Relaxed structures: ScNiAl

One point defect at a time was put into ScNiAl: Sc vacancy; Ni vacancy (6-fold site); Ni vacancy (9-fold site). The perfect cell has 27 atoms. Its lattice was held, and the atoms relaxed.

ScNiAl (P31m), relaxed in r2SCAN:
{"group": "P31m", "cell": {"a": 6.88, "c": 3.45}, "sites": [["Al", "3c", 0, 0.2497, 0.5], ["Ni", "1a", 0, 0, 0.9997], ["Ni", "2b", "1/3", "2/3", 0.5002], ["Sc", "3c", 0, 0.5876, 0]]}

ScNiAl (P31m), relaxed in PBEsol:
{"group": "P31m", "cell": {"a": 6.832, "c": 3.442}, "sites": [["Al", "3c", 0, 0.2513, 0.4999], ["Ni", "1a", 0, 0, 0.9997], ["Ni", "2b", "1/3", "2/3", 0.5003], ["Sc", "3c", 0, 0.5881, 0]]}

ScNiAl (P31m), relaxed in r2SCAN+rVV10:
{"group": "P31m", "cell": {"a": 6.864, "c": 3.441}, "sites": [["Al", "3c", 0, 0.7501, 0.5], ["Ni", "1a", 0, 0, 0.0003], ["Ni", "2b", "1/3", "2/3", 0.4998], ["Sc", "3c", 0, 0.4124, 0]]}

A neutral Sc vacancy in ScNiAl (P31m), 27-atom cell, relaxed in r2SCAN:
26
Lattice="-6.8796 0 -3.4504 3.4398 5.9579 -3.4504 3.4398 -5.9579 -3.4504" pbc="T T T"
Ni 0.114 0 -6.956
Sc -1.302 -2.257 -6.91
Sc -1.302 2.257 -6.91
Sc 2.766 0 -6.84
Al -2.557 -4.578 -5.468
Al -2.557 4.578 -5.468
Al 5.242 0 -5.274
Ni -0.092 -3.85 -5.236
Ni -3.321 -2.082 -5.186
Ni -3.321 2.082 -5.186
Ni -0.092 3.85 -5.236
Ni 3.456 -1.925 -5.09
Ni 3.456 1.925 -5.09
Al 0.812 -1.373 -5.003
Al 0.812 1.373 -5.003
Al -1.699 0 -4.926
Sc 1.974 -3.539 -3.516
Sc 1.974 3.539 -3.516
Sc -1.407 -2.575 -3.357
Sc -1.407 2.575 -3.357
Sc 2.926 0 -3.348
Ni -0.01 0 -3.088
Al -2.204 0 -2.07
Al 1.053 -1.549 -1.577
Al 1.053 1.549 -1.577
Ni -0.325 0 -0.399

A neutral Sc vacancy in ScNiAl (P31m), 27-atom cell, relaxed in PBEsol:
26
Lattice="-6.8316 0 -3.4415 3.4158 5.9164 -3.4415 3.4158 -5.9164 -3.4415" pbc="T T T"
Sc -1.287 -2.248 -6.892
Ni 0.105 0 -6.935
Sc -1.287 2.248 -6.892
Sc 2.744 0 -6.821
Al -2.527 -4.54 -5.448
Al -2.527 4.54 -5.448
Al 5.188 0 -5.251
Ni -0.086 -3.817 -5.212
Ni -3.295 -2.07 -5.179
Ni -3.295 2.07 -5.179
Ni -0.086 3.817 -5.212
Ni 3.433 -1.916 -5.077
Ni 3.433 1.916 -5.077
Al 0.813 -1.374 -4.992
Al 0.813 1.374 -4.992
Al -1.708 0 -4.921
Sc 1.963 -3.52 -3.507
Sc 1.963 3.52 -3.507
Sc -1.398 -2.552 -3.349
Sc 2.903 0 -3.345
Sc -1.398 2.552 -3.349
Ni -0.018 0 -3.091
Al -2.204 0 -2.068
Al 1.052 -1.539 -1.577
Al 1.052 1.539 -1.577
Ni -0.331 0 -0.392

A neutral Sc vacancy in ScNiAl (P31m), 27-atom cell, relaxed in r2SCAN+rVV10:
26
Lattice="-6.8642 0 -3.4408 3.4321 5.9446 -3.4408 3.4321 -5.9446 -3.4408" pbc="T T T"
Sc -1.297 -2.251 -6.891
Ni 0.116 0 -6.939
Sc -1.297 2.251 -6.891
Sc 2.764 0 -6.823
Al -2.549 -4.568 -5.457
Al -2.549 4.568 -5.457
Al 5.227 0 -5.257
Ni -0.093 -3.841 -5.229
Ni -3.312 -2.076 -5.165
Ni -3.312 2.076 -5.165
Ni -0.093 3.841 -5.229
Ni 3.448 -1.92 -5.071
Ni 3.448 1.92 -5.071
Al 0.814 -1.371 -4.989
Al 0.814 1.371 -4.989
Al -1.694 0 -4.913
Sc 1.966 -3.531 -3.504
Sc 1.966 3.531 -3.504
Sc -1.399 -2.57 -3.346
Sc 2.919 0 -3.335
Sc -1.399 2.57 -3.346
Ni -0.009 0 -3.077
Al -2.214 0 -2.082
Al 1.055 -1.544 -1.565
Al 1.055 1.544 -1.565
Ni -0.343 0 -0.407

A neutral Ni vacancy (6-fold site) in ScNiAl (P31m), 27-atom cell, relaxed in r2SCAN:
{"group": "R3m", "cell": {"a": 11.916, "c": 10.351}, "sites": [["Al", "9b", 0.1556, 0.0778, 0.5036], ["Al", "9b", 0.1598, 0.0799, 0.143], ["Al", "9b", 0.1653, 0.0826, 0.8529], ["Ni", "3a", 0, 0, 0.3174], ["Ni", "3a", 0, 0, 0.6854], ["Ni", "18c", 0.0043, 0.3376, 0.1667], ["Sc", "9b", 0.037, 0.5185, 0.6648], ["Sc", "9b", 0.0626, 0.5313, 0.9952], ["Sc", "9b", 0.0663, 0.5331, 0.3396]]}

A neutral Ni vacancy (6-fold site) in ScNiAl (P31m), 27-atom cell, relaxed in PBEsol:
{"group": "R3m", "cell": {"a": 11.833, "c": 10.325}, "sites": [["Al", "9b", 0.157, 0.0785, 0.5035], ["Al", "9b", 0.1608, 0.0804, 0.1434], ["Al", "9b", 0.1664, 0.0832, 0.8526], ["Ni", "3a", 0, 0, 0.3179], ["Ni", "3a", 0, 0, 0.6849], ["Ni", "18c", 0.0042, 0.3374, 0.1666], ["Sc", "9b", 0.0376, 0.5188, 0.6647], ["Sc", "9b", 0.0627, 0.5313, 0.9952], ["Sc", "9b", 0.0667, 0.5333, 0.3396]]}

A neutral Ni vacancy (6-fold site) in ScNiAl (P31m), 27-atom cell, relaxed in r2SCAN+rVV10:
{"group": "R3m", "cell": {"a": 11.889, "c": 10.322}, "sites": [["Al", "9b", 0.1558, 0.0779, 0.5036], ["Al", "9b", 0.1598, 0.0799, 0.1428], ["Al", "9b", 0.1653, 0.0827, 0.8532], ["Ni", "3a", 0, 0, 0.3174], ["Ni", "3a", 0, 0, 0.6854], ["Ni", "18c", 0.0043, 0.3376, 0.1667], ["Sc", "9b", 0.037, 0.5185, 0.6647], ["Sc", "9b", 0.0624, 0.5312, 0.9953], ["Sc", "9b", 0.0664, 0.5332, 0.3396]]}

A neutral Ni vacancy (9-fold site) in ScNiAl (P31m), 27-atom cell, relaxed in r2SCAN:
{"group": "R3", "cell": {"a": 11.916, "c": 10.351}, "sites": [["Al", "9b", 0.161, 0.7555, 0.5012], ["Al", "9b", 0.1653, 0.7517, 0.8348], ["Al", "9b", 0.1676, 0.7495, 0.164], ["Ni", "3a", 0, 0, 0.1747], ["Ni", "3a", 0, 0, 0.4915], ["Ni", "9b", 0.0011, 0.6692, 0.6669], ["Ni", "9b", 0.0036, 0.3359, 0.5001], ["Sc", "9b", 0.0552, 0.1924, 0.6652], ["Sc", "9b", 0.0567, 0.1944, 0.0037], ["Sc", "9b", 0.059, 0.1981, 0.3309]]}

A neutral Ni vacancy (9-fold site) in ScNiAl (P31m), 27-atom cell, relaxed in PBEsol:
{"group": "R3", "cell": {"a": 11.833, "c": 10.325}, "sites": [["Al", "9b", 0.1626, 0.755, 0.5012], ["Al", "9b", 0.1663, 0.7522, 0.8346], ["Al", "9b", 0.1686, 0.7501, 0.1642], ["Ni", "3a", 0, 0, 0.1746], ["Ni", "3a", 0, 0, 0.4915], ["Ni", "9b", 0.0009, 0.6689, 0.6668], ["Ni", "9b", 0.003, 0.3356, 0.5001], ["Sc", "9b", 0.0559, 0.1929, 0.6653], ["Sc", "9b", 0.0572, 0.1947, 0.0035], ["Sc", "9b", 0.0595, 0.1985, 0.3312]]}

A neutral Ni vacancy (9-fold site) in ScNiAl (P31m), 27-atom cell, relaxed in r2SCAN+rVV10:
{"group": "R3", "cell": {"a": 11.889, "c": 10.322}, "sites": [["Al", "9b", 0.1613, 0.7555, 0.8346], ["Al", "9b", 0.1655, 0.7518, 0.1682], ["Al", "9b", 0.1678, 0.7496, 0.4972], ["Ni", "3a", 0, 0, 0.5082], ["Ni", "3a", 0, 0, 0.8245], ["Ni", "9b", 0.0011, 0.6693, 0.0002], ["Ni", "9b", 0.0035, 0.3358, 0.8335], ["Sc", "9b", 0.0553, 0.1921, 0.9988], ["Sc", "9b", 0.0567, 0.1941, 0.3368], ["Sc", "9b", 0.0592, 0.1983, 0.6643]]}
